Trigonal MgHg2Zn4O7 from first principles

MgHg2Zn4O7 was derived from MgCd2Zn4O7 (R3m; itself made from ZnO by substitution) by replacing Cd by Hg.

Method
Structure relaxed by r2SCAN in our DFT code. Also run on that structure: the hybrid HSE06 (our DFT code). Relaxed separately: PBEsol (our DFT code) and the machine-learned potential MACE-MPA-0.

Computing times, on virtual CPUs of a shared AMD EPYC server
Method | k-points | One run
r2SCAN (our DFT code) | 12×12×12 | 4.7 min on 2 CPUs
r2SCAN (VASP) | 12×12×12 | not given
PBEsol (our DFT code) | 12×12×12 | 2.5 min on 2 CPUs
r2SCAN (our DFT code, second run) | 12×12×12 | 2 min on 2 CPUs
HSE03 (our DFT code) | 7×7×7 | 52 s on 12 CPUs
HSE06 (our DFT code) | 7×7×7 | 58 s on 12 CPUs
MACE-MPA-0 | n/a | under 1 s on 1 CPU
One run is the wall time to compute the 14-atom cell from scratch, at fixed geometry with those k-points, plus any analysis of its bands, orbitals and charges, which differs between methods.

Spin-orbit coupling is left out of the properties listed below, though the crystal holds Hg.

Structure
The crystal is trigonal (R3m). Its primitive cell in extended XYZ format, in Å:
14
Lattice="3.2796 0 0 -1.6398 -2.8402 0 0 1.8935 -19.752" pbc="T T T"
O 1.64 -0.947 -0.667
O 0 -1.894 -3.203
O 0 0 -6.636
O 1.64 -0.947 -9.209
O 1.64 0.947 -11.787
O 0 0 -15.227
O 1.64 -0.947 -17.799
Mg 1.64 -0.947 -2.623
Zn 1.64 -0.947 -19.746
Zn 0 0 -8.556
Zn 1.64 -0.947 -11.161
Zn 0 0 -17.147
Hg 0 -1.894 -5.425
Hg 1.64 0.947 -14.016

Mg has 4 O at 1.96 to 1.98 Å; Zn has 4 O at 1.92 to 2.01 Å; Hg has 4 O at 2.22 to 2.25 Å.

Stability
At 0 K, MACE-MPA-0 finds no imaginary vibration in a supercell of 56 atoms.

Properties
Property | Method and value
Band gap (eV) | r2SCAN gives 0.00, HSE06 gives 0.65, PBEsol gives 0.00
Formation energy (eV/atom) | r2SCAN gives −1.360, PBEsol gives −1.241
Volume per atom (Å³) | r2SCAN gives 13.14, PBEsol gives 13.08, MACE-MPA-0 gives 13.86
Bulk modulus (GPa) | MACE-MPA-0 gives 104

It has no band gap in r2SCAN.